Orthorhombic BaSrCl4 from first principles

BaSrCl4 was built from SrCl2 (Fm-3m) by making a 2 + 2 superlattice of Sr and Ba (110) planes.

The geometry is from PBE (GPAW, 450 eV cutoff) under symmetry constraints. Single-point runs followed with LDA (Quantum ESPRESSO). Values from the machine-learned potential PET-MAD-S 1.6 follow a separate relaxation.

Computing times, on virtual CPUs of a shared server
Method | k-points | One run
PBE (GPAW) | 5×3×2 | 4.6 min on 2 CPUs
LDA (Quantum ESPRESSO) | 5×3×2 | not given
PET-MAD-S 1.6 | n/a | under 1 s on 1 CPU
One run is the wall time to compute the 12-atom cell from scratch, at fixed geometry with those k-points, plus any analysis of its bands, orbitals and charges, which differs between methods.

Property | Method and value
Band gap (eV) | PBE gives 5.33, LDA gives 4.88
Formation energy (eV/atom) | PBE gives −2.579, PET-MAD-S 1.6 gives −2.924
Volume per atom (Å³) | PBE gives 31.25, PET-MAD-S 1.6 gives 30.65
Bulk modulus (GPa) | PBE gives 32, PET-MAD-S 1.6 gives 35

In PBE the valence edge is mainly Cl p; the conduction edge is mainly Cl s and Sr s. Local-orbital LDA in the program SIESTA disagrees on the volume per atom, giving 28.38 Å³.

At 0 K, PBE finds no imaginary vibration at the zone centre.

The crystal is orthorhombic (Pmmn). Its primitive cell in JSON:
{"lattice_angstrom": [[5.1157, 0.0, 0.0], [0.0, 7.2126, 0.0], [0.0, 0.0, 10.1619]], "species": ["Cl", "Cl", "Cl", "Cl", "Cl", "Cl", "Cl", "Cl", "Ba", "Ba", "Sr", "Sr"], "fractional": [[0.5, 0.7429, 0.9914], [0.5, 0.7575, 0.508], [0.0, 0.2429, 0.2586], [0.0, 0.2575, 0.742], [0.5, 0.2571, 0.9914], [0.5, 0.2425, 0.508], [0.0, 0.7571, 0.2586], [0.0, 0.7425, 0.742], [0.0, 0.0, 0.9952], [0.5, 0.5, 0.2548], [0.0, 0.0, 0.5054], [0.5, 0.5, 0.7446]]}